Au3VTe4 (P-42m)

This crystal was built from Au3NbTe4 (P-43m) by rearranging the Nb and Au atoms into a pattern of space group P-42m, then replacing Nb by V.

Structure relaxed by r2SCAN in the program VASP. Also run on that structure: the hybrid HSE06 (VASP). Relaxed separately: PBEsol (VASP).

Computing times, on virtual CPUs of a shared Intel Xeon server
Method | k-points | One run
r2SCAN (VASP) | 6×6×6 | not given
r2SCAN (GPAW) | 6×6×6 | 3.4 min on 8 CPUs
PBEsol (VASP) | 6×6×6 | not given
MN15-L (VASP) | 6×6×6 | not given
rSCAN (GPAW) | 6×6×6 | 4.9 min on 4 CPUs
HSEsol (VASP) | 4×4×4 | not given
HSE06 (VASP) | 6×6×6 | not given
PBEsol+DMFT (w2dynamics) | 6×6×6 | not given
One run is the wall time to compute the 8-atom cell from scratch, at fixed geometry with those k-points, plus any analysis of its bands, orbitals and charges, which differs between methods. HSE06 (VASP) takes its exact exchange from every second k-point along each axis. DMFT's k-points and times are for primitive cells, which can have fewer atoms, and one run covers its bands and all the iterations of its loop.

HSE06 tends to make a metal's bands too wide and its moments too large, so a GGA is often nearer to measurement. The density of states is a broadened average over interpolated bands, and can be 20% or more from the value at the Fermi level itself.

data_Au3VTe4
_symmetry_space_group_name_H-M 'P-42m'
_symmetry_Int_Tables_number 111
_cell_length_a 6.091
_cell_length_b 6.091
_cell_length_c 5.954
_cell_angle_alpha 90
_cell_angle_beta 90
_cell_angle_gamma 90
loop_
_atom_site_label
_atom_site_fract_x
_atom_site_fract_y
_atom_site_fract_z
Au1 0.5 0.5 0.5
Te1 0.2401 0.2401 0.2039
V1 0.5 0.5 0
Au2 0 0.5 0.5

Method | Formation energy (eV/atom) | Volume per atom (Å³) | Density of states at E_F (states/eV per atom)
r2SCAN | −0.098 | 27.61 | 0.23
HSE06 | n/a | n/a | 0.07
PBEsol | −0.033 | 25.88 | 0.36

It has no band gap in r2SCAN, and the states at the Fermi level are mainly V d and Te p. It has none in HSE06 either. Dynamical mean-field theory (PBEsol+DMFT in w2dynamics; U = 4.9 eV and J = 0.64 eV on V d; a static U of 2 eV on Te p) describes the paramagnet at 600 K. Such results depend on U and J, and some true Mott insulators stay metals. The paramagnet is a Fermi liquid. It has a mass enhancement of 1.3 and no large unscreened d moment.